Relaxed structures: CdAs2

In CdAs2, one As atom in 16 was replaced by Br or Ag. All runs used one cell of 24 atoms, in which the atoms and the lattice relaxed.

Br substituting for As in CdAs2 (I4122), 1 in 16, relaxed in r2SCAN:
24
Lattice="0 7.898 4.6479 8.0812 -0.0416 4.7235 8.0812 0.0416 -4.7235" pbc="T T T"
As 8.617 1.826 -1.831
As 10.113 3.39 -0.68
As 6.049 4.468 -0.7
Cd 7.981 0.092 0.131
Br 3.971 1.98 0.572
As 11.656 1.98 0.572
Cd 7.981 3.867 1.012
As 6.138 7.5 1.738
As 10.113 0.57 1.823
As 9.773 7.742 1.934
Cd 12.03 3.996 2.351
Cd 3.994 4.104 2.38
As 7.889 5.929 2.895
As 8.617 2.133 2.974
Cd 3.994 7.754 3.411
Cd 12.03 7.862 3.44
As 9.773 4.115 3.857
As 6.138 4.357 4.053
Cd 8.051 0.074 4.67
As 4.635 5.869 5.207
As 12.716 5.947 5.308
Cd 8.051 3.802 5.92
As 6.049 7.389 6.491
As 7.592 5.887 7.619

Br substituting for As in CdAs2 (I4122), 1 in 16, relaxed in PBEsol:
24
Lattice="0 7.7771 4.6071 7.9648 -0.0479 4.6938 7.9648 0.0479 -4.6938" pbc="T T T"
As 8.477 1.796 -1.817
As 9.971 3.371 -0.667
As 5.958 4.373 -0.71
Cd 7.866 0.086 0.132
Br 3.807 1.95 0.565
As 11.536 1.95 0.565
Cd 7.866 3.814 0.998
As 6.065 7.422 1.727
As 9.971 0.529 1.797
As 9.658 7.606 1.876
Cd 11.85 3.945 2.324
Cd 3.931 4.05 2.36
As 8.477 2.104 2.947
As 7.836 5.839 2.869
Cd 3.931 7.628 3.378
Cd 11.85 7.732 3.414
As 9.658 4.071 3.861
As 6.065 4.255 4.01
Cd 7.925 0.093 4.629
As 4.548 5.77 5.165
As 12.513 5.86 5.266
Cd 7.925 3.712 5.889
As 5.958 7.305 6.447
As 7.513 5.791 7.562

Br substituting for As in CdAs2 (I4122), 1 in 16, relaxed in r2SCAN+D3(BJ):
24
Lattice="0 7.7923 4.6182 8.0025 -0.0488 4.7065 8.0025 0.0488 -4.7065" pbc="T T T"
As 8.535 1.802 -1.829
As 10.017 3.369 -0.673
As 5.995 4.401 -0.714
Cd 7.887 0.106 0.128
Br 3.918 1.954 0.566
As 11.565 1.954 0.566
Cd 7.887 3.803 1.005
As 6.077 7.432 1.727
As 10.017 0.539 1.806
As 9.689 7.609 1.899
Cd 11.911 3.944 2.341
Cd 3.936 4.062 2.357
As 7.846 5.85 2.875
As 8.535 2.107 2.962
Cd 3.936 7.638 3.394
Cd 11.911 7.757 3.41
As 9.689 4.092 3.852
As 6.077 4.269 4.024
Cd 7.962 0.089 4.655
As 4.583 5.78 5.182
As 12.586 5.872 5.276
Cd 7.962 3.722 5.891
As 5.995 7.3 6.464
As 7.544 5.802 7.582

Ag substituting for As in CdAs2 (I4122), 1 in 16, relaxed in r2SCAN:
24
Lattice="0 7.9974 4.6033 8.1611 -0.0396 4.6712 8.1611 0.0396 -4.6712" pbc="T T T"
Cd 8.163 0.065 -4.633
As 10.214 0.138 -2.839
As 8.771 1.905 -1.851
Cd 12.343 0.088 -1.228
As 10.223 3.456 -0.633
As 6.185 4.526 -0.612
Cd 8.209 0.005 -0.001
Ag 3.082 2.004 0.567
As 11.768 2.004 0.567
Cd 8.209 4.003 1.135
As 10.223 0.553 1.766
As 6.12 7.582 1.757
Cd 3.881 4.262 2.252
Cd 12.343 3.921 2.362
As 7.624 6.003 2.869
As 8.771 2.103 2.984
Cd 3.881 7.744 3.486
As 10.214 3.871 3.972
As 6.12 4.424 3.98
As 12.824 6.056 5.156
As 4.663 5.911 5.253
Cd 8.163 3.944 5.766
As 6.185 7.479 6.349
As 7.687 5.963 7.54

Ag substituting for As in CdAs2 (I4122), 1 in 16, relaxed in PBEsol:
24
Lattice="0 7.8878 4.5379 8.0525 -0.049 4.6222 8.0525 0.049 -4.6222" pbc="T T T"
As 10.083 0.069 -2.831
As 8.647 1.866 -1.847
Cd 12.201 0.113 -1.239
As 10.098 3.434 -0.633
As 6.119 4.469 -0.606
Cd 8.11 0.012 0.009
Cd 16.063 0.063 0.035
Ag 2.969 1.978 0.557
As 11.651 1.978 0.557
Cd 8.11 3.944 1.104
As 10.098 0.522 1.747
As 6.038 7.53 1.757
Cd 3.803 4.204 2.169
Cd 12.201 3.844 2.352
As 7.562 5.922 2.826
As 8.647 2.09 2.96
Cd 3.803 7.64 3.483
As 10.083 3.887 3.945
As 6.038 4.314 3.895
As 12.636 6.002 5.082
As 4.583 5.793 5.191
Cd 8.01 3.844 5.7
As 6.119 7.375 6.258
As 7.639 5.873 7.448

Ag substituting for As in CdAs2 (I4122), 1 in 16, relaxed in r2SCAN+D3(BJ):
24
Lattice="0 7.8593 4.5814 8.1181 -0.0403 4.6513 8.1181 0.0403 -4.6513" pbc="T T T"
Cd 8.105 0.084 -4.608
As 10.16 0.095 -2.833
As 8.726 1.87 -1.843
Cd 12.288 0.108 -1.245
As 10.171 3.426 -0.629
As 6.158 4.427 -0.604
Cd 8.172 0 0.005
Ag 3.07 1.97 0.564
As 11.71 1.97 0.564
Cd 8.172 3.94 1.123
As 10.171 0.514 1.757
As 6.081 7.492 1.756
Cd 3.851 4.201 2.231
Cd 12.288 3.831 2.373
As 7.577 5.9 2.855
As 8.726 2.07 2.971
Cd 3.851 7.599 3.479
As 10.16 3.844 3.961
As 6.081 4.307 3.953
As 12.757 5.966 5.124
As 4.639 5.793 5.237
Cd 8.105 3.855 5.736
As 6.158 7.372 6.313
As 7.659 5.859 7.506
